Trigonal Ru2IrMn3 from first principles

Ru2IrMn3 was derived from Ru2IrCo3 (P3m1; itself made from Co by substitution) by replacing Co by Mn.

PBEsol: plane-wave DFT (VASP), gave the structure
PET-OMat-S: machine-learned potential, relaxed for itself

Computing times, on virtual CPUs of a shared Intel Xeon server
Method | k-points | One run
PBEsol (VASP) | 16×16×3 | 1.8 min on 1 CPU
r2SCAN (VASP) | 16×16×3 | 6.3 min on 2 CPUs
PET-OMat-S | n/a | under 1 s on 1 CPU
One run is the wall time to compute the 6-atom cell from scratch, at fixed geometry with those k-points, plus any analysis of its bands, orbitals and charges, which differs between methods.

The properties listed below are for a state with no moment on Mn. The formation energy's elemental references include antiferromagnetic fcc Mn. The density of states is a broadened average over interpolated bands, and can be 20% or more from the value at the Fermi level itself.

{"space_group": "P3m1 (No. 156)", "abc_angstrom": [2.602, 2.602, 12.461], "angles": [90, 90, 120], "sites": [["Mn", "1a", 0, 0, 0.0108], ["Mn", "1b", 0.3333, 0.6667, 0.1614], ["Mn", "1a", 0, 0, 0.4967], ["Ru", "1c", 0.6667, 0.3333, 0.3302], ["Ru", "1b", 0.3333, 0.6667, 0.658], ["Ir", "1c", 0.6667, 0.3333, 0.843]]}

Method | Formation energy (eV/atom) | Volume per atom (Å³) | Density of states at E_F (states/eV per atom)
PBEsol | 0.072 | 12.17 | 1.36
PET-OMat-S | 0.053 | 13.01 | n/a

It has no band gap in PBEsol, and the states at the Fermi level are mainly Mn d and Ru d.

At 0 K, PET-OMat-S finds it unstable, with imaginary vibration at the zone centre (down to 44i cm⁻¹). In PBEsol it is unstable against its elements.